Relaxed structures: Ga2Al3P2As3

In Ga2Al3P2As3, every P atom was replaced by N or Sb. Each began in the structure of Ga2Al3P2As3, and the atoms and the lattice relaxed within its symmetry.

Ga2Al3Sb2As3 (R3m), relaxed in PBE (VASP):
{"group": "R3m", "cell": {"a": 4.199, "c": 51.42}, "sites": [["Al", "3a", 0, 0, 0.5985], ["Al", "3a", 0, 0, 0.8049], ["Al", "3a", 0, 0, 0.995], ["As", "3a", 0, 0, 0.1529], ["As", "3a", 0, 0, 0.5501], ["As", "3a", 0, 0, 0.9466], ["Ga", "3a", 0, 0, 0.2017], ["Ga", "3a", 0, 0, 0.3998], ["Sb", "3a", 0, 0, 0.348], ["Sb", "3a", 0, 0, 0.7525]]}
